Pt4Ge4TeS3 (R3)

This crystal was modelled from PtGeTe (P213) by replacing 75% of the Te by S in an ordered pattern.

Method
Our DFT code relaxed the cell in r2SCAN, with our DFT code's soft PAW datasets, plane waves to 500 eV, Gaussian smearing of 0.02 eV. That geometry also served for G0W0@r2SCAN (VASP). A copy was also relaxed with PBEsol (our DFT code).

Computing times, on virtual CPUs of a shared Intel Xeon server
Method | k-points | One run
r2SCAN (our DFT code) | 4×4×4 | 44 s on 1 CPU
PBEsol (our DFT code) | 4×4×4 | 35 s on 1 CPU
r2SCAN+SOC (our DFT code) | 4×4×4 | 83 s on 2 CPUs
HSE06 (VASP) | 2×2×2 | not given
G0W0@r2SCAN (VASP) | 3×3×3 | not given
evGW@r2SCAN (VASP) | 2×2×2 | not given
One run is the wall time to compute the 12-atom cell from scratch, at fixed geometry with those k-points, plus any analysis of its bands, orbitals and charges, which differs between methods.

The G0W0@r2SCAN k-mesh misses a band edge, which was reached by a step of 0.57 eV along the r2SCAN bands. Spin-orbit coupling is left out of the properties listed below, though the crystal holds Pt and Te. The formation energy's elemental references include the S8 molecule.

Structure
The crystal is trigonal (R3). Its primitive cell in POSCAR format:
Pt4Ge4TeS3
1.0
6.0156 0.0487 -0.0487
0.0487 6.0156 0.0487
-0.0487 0.0487 6.0156
Ge S Te Pt
4 3 1 4
Direct
0.6118 0.6083 0.6143
0.8917 0.3857 0.1118
0.1143 0.8882 0.3917
0.3716 0.1284 0.8716
0.3857 0.3852 0.3848
0.1148 0.6152 0.8857
0.8848 0.1143 0.6148
0.621 0.879 0.121
0.0119 0.0062 0.0005
0.4938 0.9995 0.5119
0.5005 0.4881 0.9938
0.998 0.502 0.498

Properties
Method | Band gap (eV) | Formation energy (eV/atom) | Volume per atom (Å³) | Bulk modulus (GPa)
r2SCAN | 0.70 | −0.572 | 18.14 | n/a
G0W0@r2SCAN | 1.16 | n/a | n/a | n/a
PBEsol | 0.54 | −0.568 | 17.76 | 143

In r2SCAN the gap is indirect. evGW@r2SCAN tends to overestimate gaps. The self-consistent evGW@r2SCAN in the program VASP gives a band gap of 1.30 eV.

Stability
At 0 K, r2SCAN finds no imaginary vibration at the zone centre. Its r2SCAN energy of mixing from PtGeTe and PtGeS in the P213 structure is +53 meV/atom.